Relaxed structures: In3AlN2As2

One point defect at a time was put into In3AlN2As2: As-on-Al antisite (4-fold site); As-on-In antisite (site 2 of 6). The perfect cell has 32 atoms. Its lattice was held, and the atoms relaxed.

In3AlN2As2 (Pm), relaxed in r2SCAN:
{"group": "Pm", "cell": {"a": 6.611, "b": 3.813, "c": 12.608, "beta": 90.12}, "sites": [["Al", "1b", 0.1597, 0.5, 0.0458], ["Al", "1b", 0.8413, 0.5, 0.2323], ["As", "1a", 0.3246, 0, 0.9713], ["As", "1b", 0.1755, 0.5, 0.6715], ["As", "1b", 0.8138, 0.5, 0.4236], ["As", "1b", 0.8611, 0.5, 0.9354], ["In", "1a", 0.3409, 0, 0.2449], ["In", "1a", 0.3602, 0, 0.764], ["In", "1a", 0.6171, 0, 0.5084], ["In", "1a", 0.6875, 0, 0.0327], ["In", "1b", 0.1925, 0.5, 0.4653], ["In", "1b", 0.7991, 0.5, 0.7265], ["N", "1a", 0.3322, 0, 0.417], ["N", "1a", 0.6505, 0, 0.683], ["N", "1a", 0.7078, 0, 0.2036], ["N", "1b", 0.1363, 0.5, 0.1947]]}

In3AlN2As2 (Pm), relaxed in PBEsol:
{"group": "Pm", "cell": {"a": 6.591, "b": 3.783, "c": 12.618, "beta": 90.02}, "sites": [["Al", "1b", 0.1638, 0.5, 0.0476], ["Al", "1b", 0.8413, 0.5, 0.2314], ["As", "1a", 0.3304, 0, 0.9711], ["As", "1b", 0.1706, 0.5, 0.6707], ["As", "1b", 0.8111, 0.5, 0.4232], ["As", "1b", 0.869, 0.5, 0.9331], ["In", "1a", 0.343, 0, 0.245], ["In", "1a", 0.3552, 0, 0.7648], ["In", "1a", 0.6127, 0, 0.5095], ["In", "1a", 0.6938, 0, 0.0331], ["In", "1b", 0.1902, 0.5, 0.4648], ["In", "1b", 0.794, 0.5, 0.7253], ["N", "1a", 0.3312, 0, 0.4168], ["N", "1a", 0.6449, 0, 0.6829], ["N", "1a", 0.7095, 0, 0.204], ["N", "1b", 0.1394, 0.5, 0.1965]]}

A neutral As-on-Al antisite (4-fold site) in In3AlN2As2 (Pm), 32-atom cell, relaxed in r2SCAN:
32
Lattice="0 -7.6255 0 6.6107 -3.8128 -0.0072 -0.0134 3.8128 12.6084" pbc="T T T"
As 4.632 -7.817 0.244
As 4.632 -3.622 0.244
As 0.879 -1.906 0.862
As 2.361 -5.719 1.272
In 4.051 -7.522 2.91
In 4.051 -3.916 2.91
In 1.144 -5.719 3.557
In 1.26 -1.906 3.554
As 5.233 -1.906 4.027
N 2.197 -7.627 4.074
As 5.377 -5.719 4.149
N 2.197 -3.811 4.074
In 2.469 -3.801 6.228
In 2.469 -0.011 6.228
In 5.266 -5.719 6.747
In 5.27 -1.906 6.654
N 4.354 -7.642 7.335
As 1.149 -5.719 7.262
N 4.354 -3.797 7.335
As 1.153 -1.906 7.286
In 4.254 -3.799 9.496
In 4.254 -0.014 9.496
Al 1.015 -1.906 9.672
Al 0.946 1.906 9.659
N 5.546 -5.719 9.956
N 1.862 -3.787 10.062
N 5.644 -1.906 10.134
N 1.862 -0.025 10.062
As 6.013 -5.719 11.824
Al 5.521 -1.906 12.009
In 2.062 -3.871 12.202
In 2.062 0.059 12.202

A neutral As-on-Al antisite (4-fold site) in In3AlN2As2 (Pm), 32-atom cell, relaxed in PBEsol:
32
Lattice="0 -7.565 0 6.5908 -3.7825 -0.001 -0.0016 3.7825 12.6182" pbc="T T T"
As 4.538 -7.783 0.243
As 4.538 -3.565 0.243
As 0.767 -1.891 0.912
As 2.422 -5.674 1.243
In 4.091 -7.478 2.894
In 4.091 -3.869 2.894
In 1.195 -5.674 3.536
In 1.298 -1.891 3.573
N 2.247 -7.564 4.065
N 2.247 -3.783 4.065
As 5.277 -1.891 4.062
As 5.394 -5.674 4.164
In 2.509 -3.779 6.214
In 2.509 -0.004 6.214
In 5.283 -1.891 6.689
In 5.275 -5.674 6.768
As 1.177 -5.674 7.277
As 1.183 -1.891 7.28
N 4.361 -7.579 7.354
N 4.361 -3.769 7.354
In 4.241 -3.774 9.521
In 4.241 -0.008 9.521
Al 1.016 -1.891 9.678
Al 0.947 1.891 9.688
N 5.542 -5.674 9.97
N 1.844 -3.77 10.063
N 5.604 -1.891 10.146
N 1.844 -0.013 10.063
As 6.024 -5.674 11.852
Al 5.43 -1.891 12.024
In 1.966 -3.856 12.209
In 1.966 0.073 12.209

A neutral As-on-In antisite (site 2 of 6) in In3AlN2As2 (Pm), 32-atom cell, relaxed in r2SCAN:
32
Lattice="0 -7.6255 0 6.6107 -3.8128 -0.0072 -0.0134 3.8128 12.6084" pbc="T T T"
As 4.474 -3.808 0.369
As 0.933 -5.684 0.84
As 0.933 -1.932 0.84
In 4.173 -3.808 2.947
As 3.975 -7.621 3.125
In 1.241 -5.664 3.465
In 1.241 -1.952 3.465
N 2.271 -3.808 4.019
N 2.328 -7.621 4.102
As 5.275 -5.808 4.18
As 5.275 -1.808 4.18
In 2.566 -3.808 6.224
In 2.525 0.005 6.323
In 5.306 -5.704 6.844
In 5.306 -1.912 6.844
As 1.21 -5.689 7.232
As 1.21 -1.926 7.232
N 4.41 -7.621 7.382
N 4.403 -3.808 7.475
Al 1.045 -2.064 9.643
In 4.362 0.005 9.552
Al 1.045 2.074 9.643
In 4.435 -3.808 9.719
N 1.838 -3.808 10.048
N 2.01 0.005 10.011
N 5.78 -5.845 10.092
N 5.78 -1.77 10.092
Al 5.601 -5.778 11.956
Al 5.601 -1.837 11.956
In 1.998 -3.808 12.216
In 2.069 0.005 12.152
As 4.474 -3.808 12.508

A neutral As-on-In antisite (site 2 of 6) in In3AlN2As2 (Pm), 32-atom cell, relaxed in PBEsol:
32
Lattice="0 -7.565 0 6.5908 -3.7825 -0.001 -0.0016 3.7825 12.6182" pbc="T T T"
As 4.492 -7.56 0.065
As 4.422 -3.778 0.356
As 0.892 -5.664 0.861
As 0.892 -1.891 0.861
In 4.187 -3.778 2.942
As 3.988 -7.56 3.106
In 1.265 -5.627 3.493
In 1.265 -1.928 3.493
N 2.296 -3.778 4.02
N 2.332 -7.56 4.104
As 5.29 -5.76 4.182
As 5.29 -1.795 4.182
In 2.59 -3.778 6.212
In 2.524 0.005 6.312
In 5.302 -5.657 6.844
In 5.302 -1.899 6.844
As 1.219 -5.634 7.241
As 1.219 -1.921 7.241
N 4.397 -7.56 7.39
N 4.396 -3.778 7.479
In 4.361 0.005 9.551
In 4.397 -3.778 9.725
Al 1.068 -1.985 9.661
Al 1.068 1.995 9.661
N 1.875 -3.778 10.046
N 1.963 0.005 10.017
N 5.748 -5.77 10.084
N 5.748 -1.785 10.084
Al 5.573 -5.722 11.951
Al 5.573 -1.833 11.951
In 2.034 -3.778 12.21
In 2.026 0.005 12.167
